InGaBN3 (Imm2)

InGaBN3 was derived from InGaBAs3 (Imm2; itself made from InGaAlSb3 by substitution) by replacing As by N.

We optimised the atoms and lattice with plane-wave r2SCAN in VASP, keeping the symmetry. We then ran the hybrid HSE06 (VASP) on the result. For comparison we relaxed it with PBEsol (VASP).

Computing times, on virtual CPUs of a shared Intel Xeon server
Method | k-points | One run
r2SCAN (VASP) | 8×8×8 | 2.2 min on 1 CPU
PBEsol (VASP) | 8×8×8 | 91 s on 1 CPU
revTPSS (VASP) | 8×8×8 | 3.6 min on 1 CPU
HSE06 (VASP) | 4×4×4 | 4.4 min on 4 CPUs
One run is the wall time to compute the 6-atom cell from scratch, at fixed geometry with those k-points, plus any analysis of its bands, orbitals and charges, which differs between methods.

A machine-learned potential finds that this structure, once disturbed, distorts and gains at least 150 meV per atom. The hardness isn't simulated, but is estimated as 0.151 times the shear modulus, by Teter's empirical rule. In tests on known covalent crystals, that was typically within 20% of the measured hardness, and at times 50% off. It leaves out the hardening of real samples by alloying, dopants and other defects.

The crystal is orthorhombic (Imm2). Its primitive cell in extended XYZ format, in Å:
6
Lattice="-3.0259 0 0 0 3.0188 0 1.513 -1.5094 -6.9186" pbc="T T T"
B 0 0 -4.697
Ga -1.513 1.509 -6.712
N 0 1.509 -3.908
N -1.513 0 -0.96
N -1.513 0 -5.512
In -1.513 1.509 -2.426

Property | r2SCAN | HSE06 | PBEsol
Band gap (eV) | 1.41 | 2.28 | 1.05
Formation energy (eV/atom) | −0.260 | n/a | −0.248
Volume per atom (Å³) | 10.53 | n/a | 10.43
Bulk modulus (GPa) | n/a | n/a | 206
Vickers hardness estimate (GPa) | n/a | n/a | 15.3

In r2SCAN the gap is direct; the valence edge is mainly N p. Local-orbital LDA in the program CP2K disagrees on the formation energy, giving −0.444 eV/atom. The machine-learned potential PET-OMat-S disagrees on the Vickers hardness estimate, giving 10.8 GPa.

At 0 K, PBEsol finds no imaginary vibration at the zone centre.